Relaxed structures: WMo2ReS8

In WMo2ReS8, every S atom was replaced by Se or Te. Each began in the structure of WMo2ReS8, and the atoms and the lattice relaxed within its symmetry.

WMo2ReS8 (Pmm2), relaxed in LDA (SIESTA):
{"group": "Pmm2", "cell": {"a": 3.114, "b": 11.906, "c": 5.41}, "sites": [["Mo", "1a", 0, 0, 0.332], ["Mo", "1b", 0, 0.5, 0.6841], ["Re", "1d", 0.5, 0.5, 0.1494], ["S", "2g", 0, 0.1317, 0.6664], ["S", "2g", 0, 0.3726, 0.3341], ["S", "2h", 0.5, 0.1322, 0.1662], ["S", "2h", 0.5, 0.3636, 0.8333], ["W", "1c", 0.5, 0, 0.8346]]}

WMo2ReSe8 (Pmm2), relaxed in rev-vdW-DF2 (VASP):
{"group": "Pmm2", "cell": {"a": 3.279, "b": 13.065, "c": 5.722}, "sites": [["Mo", "1a", 0, 0, 0.3317], ["Mo", "1b", 0, 0.5, 0.6924], ["Re", "1d", 0.5, 0.5, 0.1412], ["Se", "2g", 0, 0.1288, 0.6654], ["Se", "2g", 0, 0.3776, 0.3356], ["Se", "2h", 0.5, 0.1294, 0.1664], ["Se", "2h", 0.5, 0.3643, 0.8326], ["W", "1c", 0.5, 0, 0.8348]]}

WMo2ReSe8 (Pmm2), relaxed in LDA (SIESTA):
{"group": "Pmm2", "cell": {"a": 3.245, "b": 12.688, "c": 5.652}, "sites": [["Mo", "1a", 0, 0, 0.3315], ["Mo", "1b", 0, 0.5, 0.6908], ["Re", "1d", 0.5, 0.5, 0.1427], ["Se", "2g", 0, 0.1329, 0.6656], ["Se", "2g", 0, 0.3731, 0.335], ["Se", "2h", 0.5, 0.1337, 0.1666], ["Se", "2h", 0.5, 0.3602, 0.8327], ["W", "1c", 0.5, 0, 0.8352]]}

WMo2ReTe8 (Pmm2), relaxed in LDA (SIESTA):
{"group": "Pmm2", "cell": {"a": 3.459, "b": 13.764, "c": 6.072}, "sites": [["Mo", "1a", 0, 0, 0.3311], ["Mo", "1b", 0, 0.5, 0.708], ["Re", "1d", 0.5, 0.5, 0.1217], ["Te", "2g", 0, 0.1313, 0.6656], ["Te", "2g", 0, 0.3796, 0.3361], ["Te", "2h", 0.5, 0.1339, 0.1688], ["Te", "2h", 0.5, 0.3565, 0.8296], ["W", "1c", 0.5, 0, 0.8394]]}

WMo2ReSe8 (Pmm2), held on the lattice of WMo2ReS8, relaxed in rev-vdW-DF2 (VASP):
{"group": "Pmm2", "cell": {"a": 3.155, "b": 12.333, "c": 5.491}, "sites": [["Mo", "1a", 0, 0, 0.3315], ["Mo", "1b", 0, 0.5, 0.6843], ["Re", "1d", 0.5, 0.5, 0.1488], ["Se", "2g", 0, 0.1388, 0.6649], ["Se", "2g", 0, 0.3649, 0.3352], ["Se", "2h", 0.5, 0.1398, 0.1677], ["Se", "2h", 0.5, 0.3555, 0.8321], ["W", "1c", 0.5, 0, 0.8356]]}

WMo2ReSe8 (Pmm2), held on the lattice of WMo2ReS8, relaxed in LDA (SIESTA):
{"group": "Pmm2", "cell": {"a": 3.114, "b": 11.91, "c": 5.41}, "sites": [["Mo", "1a", 0, 0, 0.3311], ["Mo", "1b", 0, 0.5, 0.6795], ["Re", "1d", 0.5, 0.5, 0.1536], ["Se", "2g", 0, 0.1432, 0.6652], ["Se", "2g", 0, 0.3589, 0.3343], ["Se", "2h", 0.5, 0.1446, 0.1679], ["Se", "2h", 0.5, 0.3521, 0.8324], ["W", "1c", 0.5, 0, 0.8361]]}
